Relaxed structures: K3Cu2O4

One point defect at a time was put into K3Cu2O4: K vacancy (6-fold site); H interstitial. The perfect cell has 36 atoms. Its lattice was held, and the atoms relaxed.

K3Cu2O4 (Cmcm), spin-polarized, relaxed in r2SCAN:
{"group": "Cmcm", "cell": {"a": 6.087, "b": 8.979, "c": 10.826}, "sites": [["Cu", "4a", 0, 0, 0], ["Cu", "4c", 0, 0.064, 0.75], ["K", "4c", 0, 0.3037, 0.25], ["K", "8f", 0, 0.3475, 0.5677], ["O", "16h", 0.2045, 0.0642, 0.6131]]}

K3Cu2O4 (Cmcm), spin-polarized, relaxed in PBEsol:
{"group": "Cmcm", "cell": {"a": 6.049, "b": 8.962, "c": 10.798}, "sites": [["Cu", "4a", 0, 0, 0], ["Cu", "4c", 0, 0.065, 0.75], ["K", "4c", 0, 0.2993, 0.25], ["K", "8f", 0, 0.3476, 0.5685], ["O", "16h", 0.2055, 0.0647, 0.6164]]}

K3Cu2O4 (Cmcm), spin-polarized, relaxed in HSE06:
{"group": "Cmcm", "cell": {"a": 6.119, "b": 9.059, "c": 10.867}, "sites": [["Cu", "4a", 0, 0, 0], ["Cu", "4c", 0, 0.0598, 0.75], ["K", "4c", 0, 0.3138, 0.25], ["K", "8f", 0, 0.3473, 0.567], ["O", "16h", 0.203, 0.0613, 0.6126]]}

A neutral K vacancy (6-fold site) in K3Cu2O4 (Cmcm), 36-atom cell, spin-polarized, relaxed in r2SCAN:
35
Lattice="6.0871 0 0 0 -8.9786 0 -3.0435 4.4893 -10.8257" pbc="T T T"
Cu 0 0.004 -10.8
K 3.044 -1.391 -10.111
O -1.827 -3.888 -9.632
O 1.827 -3.888 -9.632
O -1.223 0.378 -9.48
O 1.223 0.378 -9.48
K 0 -2.842 -8.157
K 3.044 1.878 -8.186
Cu 3.044 -3.901 -8.133
Cu 0 0.497 -8.11
O -1.247 0.579 -6.769
O 1.247 0.579 -6.769
O -1.808 -3.918 -6.637
O 1.808 -3.918 -6.637
K 0 -5.874 -6.256
K 3.044 -1.385 -6.122
Cu 3.044 -4.524 -5.423
Cu 0 -0.029 -5.425
K 0 -3.161 -4.663
K 3.044 1.329 -4.658
O 1.801 -5.13 -4.21
O 4.286 -5.13 -4.21
O 1.252 -0.639 -4.081
O 4.835 -0.639 -4.081
Cu 0 -0.515 -2.752
K 0 -6.203 -2.678
Cu 3.044 -5.034 -2.729
K 3.044 -1.835 -2.477
O 1.194 -0.399 -1.366
O 4.893 -0.399 -1.366
O 1.797 -4.896 -1.246
O 4.29 -4.896 -1.246
K 3.044 -7.727 -0.606
K 0 -2.998 -0.598
Cu 0 -8.883 -0.05

A neutral K vacancy (6-fold site) in K3Cu2O4 (Cmcm), 36-atom cell, spin-polarized, relaxed in PBEsol:
35
Lattice="6.0487 0 0 0 -8.9616 0 -3.0244 4.4808 -10.7978" pbc="T T T"
Cu 3.024 4.361 -10.775
Cu 0 -0.221 -10.728
K 3.024 -1.566 -10.182
O -1.816 -4.06 -9.482
O 1.816 -4.06 -9.482
O -1.227 0.13 -9.388
O 1.227 0.13 -9.388
K 3.024 1.787 -8.302
K 0 -2.684 -8.229
Cu 3.024 -3.902 -8.062
Cu 0 0.481 -8.026
O -1.249 0.763 -6.656
O 1.249 0.763 -6.656
O -1.791 -3.742 -6.642
O 1.791 -3.742 -6.642
K 0 -5.708 -6.454
K 3.024 -1.214 -6.23
Cu 3.024 -4.312 -5.374
Cu 0 0.176 -5.384
K 0 -2.992 -4.714
K 3.024 1.51 -4.685
O 1.795 -4.88 -4.112
O 4.253 -4.88 -4.112
O 1.235 -0.424 -4.1
O 4.813 -0.424 -4.1
K 0 -6.221 -2.813
Cu 3.024 -5.009 -2.662
K 3.024 -1.792 -2.657
Cu 0 -0.518 -2.701
O 1.202 -0.622 -1.297
O 4.847 -0.622 -1.297
O 1.779 -5.108 -1.24
O 4.269 -5.108 -1.24
K 0 -3.166 -0.726
K 3.024 -7.93 -0.565

A neutral K vacancy (6-fold site) in K3Cu2O4 (Cmcm), 36-atom cell, spin-polarized, relaxed in HSE06:
35
Lattice="6.1188 0 0 0 -9.0593 0 -3.0594 4.5297 -10.8674" pbc="T T T"
Cu 0 0.007 -10.841
K 3.059 -1.405 -10.144
O -1.847 -3.924 -9.687
O 1.847 -3.924 -9.687
O -1.212 0.348 -9.512
O 1.212 0.348 -9.512
Cu 3.059 -3.97 -8.17
K 0 -2.976 -8.198
K 3.059 1.798 -8.21
Cu 0 0.463 -8.142
O -1.243 0.55 -6.812
O 1.243 0.55 -6.812
O -1.824 -3.984 -6.664
O 1.824 -3.984 -6.664
K 0 -5.935 -6.269
K 3.059 -1.403 -6.15
Cu 3.059 -4.566 -5.449
Cu 0 -0.029 -5.445
K 0 -3.187 -4.699
K 3.059 1.35 -4.65
O 1.819 -5.146 -4.229
O 4.3 -5.146 -4.229
O 1.248 -0.608 -4.077
O 4.871 -0.608 -4.077
Cu 0 -0.488 -2.757
K 0 -6.158 -2.684
Cu 3.059 -5.031 -2.737
K 3.059 -1.777 -2.49
O 1.186 -0.386 -1.377
O 4.932 -0.386 -1.377
O 1.815 -4.894 -1.242
O 4.304 -4.894 -1.242
K 3.059 -7.837 -0.594
K 0 -3.024 -0.607
Cu 0 -8.955 -0.056

A neutral H interstitial in K3Cu2O4 (Cmcm), 36-atom cell, spin-polarized, relaxed in r2SCAN:
37
Lattice="6.0871 0 0 0 -8.9786 0 -3.0435 4.4893 -10.8257" pbc="T T T"
Cu -2.664 3.989 -10.815
Cu 0.006 -0.554 -10.583
K 0.021 2.568 -10.437
K 3.051 -1.706 -10.308
H 1.822 -4.791 -9.706
O -1.986 -4.594 -9.185
O -1.25 -0.176 -9.142
O 1.228 -0.18 -9.129
O 1.424 -4.813 -8.817
K 3.024 1.708 -8.489
K -0.178 -2.769 -8.365
Cu -0.017 0.371 -7.894
Cu 2.889 -4.125 -7.786
K 2.961 -1.062 -6.926
K -0.114 -5.542 -6.813
O 1.228 0.94 -6.662
O 4.207 -3.566 -6.573
O -1.268 0.88 -6.634
O 1.683 -3.535 -6.473
Cu 0.014 0.596 -5.223
Cu 2.992 -3.913 -5.134
K 3.058 1.831 -4.952
K -0.038 -2.692 -4.844
O 1.307 0.233 -3.844
O 1.795 -4.257 -3.659
O 4.273 -4.272 -3.705
O 4.924 0.336 -3.706
K 3.195 -1.62 -3.205
K 0.012 -6.13 -3.039
Cu 0.125 -0.305 -2.548
Cu 3.049 -4.804 -2.434
K 3.151 -7.871 -1.592
K 0.055 -3.395 -1.572
O 1.46 -0.998 -1.475
O 1.812 -5.381 -1.187
O 4.311 -5.333 -1.188
O 5.016 -0.806 -1.211

A neutral H interstitial in K3Cu2O4 (Cmcm), 36-atom cell, spin-polarized, relaxed in PBEsol:
37
Lattice="6.0487 0 0 0 -8.9616 0 -3.0244 4.4808 -10.7978" pbc="T T T"
Cu 0.017 -0.537 -10.584
K 0.006 2.616 -10.398
K 3.036 -1.748 -10.264
H 1.856 -4.795 -9.641
O -2.009 -4.535 -9.173
O 1.227 -0.154 -9.174
O -1.232 -0.148 -9.196
O 1.391 -4.762 -8.759
K 3.007 1.717 -8.474
K -0.201 -2.743 -8.339
Cu -0.014 0.397 -7.891
Cu 2.858 -4.092 -7.76
K 2.937 -1.039 -6.842
K -0.098 -5.525 -6.742
O -1.269 0.898 -6.598
O 1.234 0.954 -6.622
O 4.181 -3.543 -6.527
O 1.684 -3.506 -6.408
Cu 0.013 0.59 -5.239
Cu 2.981 -3.92 -5.132
K 3.041 1.846 -4.914
K -0.032 -2.661 -4.791
O 1.288 0.207 -3.901
O 4.248 -4.324 -3.787
O 4.894 0.301 -3.771
O 1.791 -4.297 -3.726
K 3.174 -1.628 -3.187
K 0.018 -6.142 -3.015
Cu 0.119 -0.337 -2.554
Cu 3.041 -4.831 -2.443
K 3.134 -7.877 -1.543
K 0.076 -3.382 -1.474
O 1.469 -1.01 -1.473
O 1.801 -5.387 -1.16
O 4.304 -5.34 -1.162
O 4.949 -0.85 -1.234
Cu 0.324 -0.488 -0.004
